Crystal record: TiW4 (Fmmm)

The starting structure is that of W (Im-3m), with 1/5 of the W replaced by Ti in one ordered arrangement.

Structure relaxed by PBEsol in the program Quantum ESPRESSO. Relaxed separately: the machine-learned potential PET-MAD-S 1.6.

Computing times, on virtual CPUs of a shared server
Method | k-points | One run
PBEsol (Quantum ESPRESSO) | 14×14×14 | 4.1 min on 16 CPUs
PET-MAD-S 1.6 | n/a | under 1 s on 1 CPU
One run is the wall time to compute the 5-atom cell from scratch, at fixed geometry with those k-points, plus any analysis of its bands, orbitals and charges, which differs between methods.

The density of states is a broadened average over interpolated bands, and can be 20% or more from the value at the Fermi level itself.

The crystal is orthorhombic (Fmmm). Its primitive cell in extended XYZ format, in Å:
5
Lattice="1.5717 2.2374 0 -1.5717 2.2374 0 1.5717 0 11.1355" pbc="T T T"
Ti 0 0 0
W 0 2.237 2.238
W 1.572 2.237 4.456
W 0 2.237 6.68
W 1.572 2.237 8.897

Method | Formation energy (eV/atom) | Volume per atom (Å³) | Bulk modulus (GPa) | Density of states at E_F (states/eV per atom)
PBEsol | −0.036 | 15.66 | n/a | 0.68
PET-MAD-S 1.6 | −0.047 | 16.03 | 202 | n/a

It has no band gap in PBEsol, and the states at the Fermi level are mainly W d and Ti d.

At 0 K, PET-MAD-S 1.6 finds no imaginary vibration in a supercell of 80 atoms.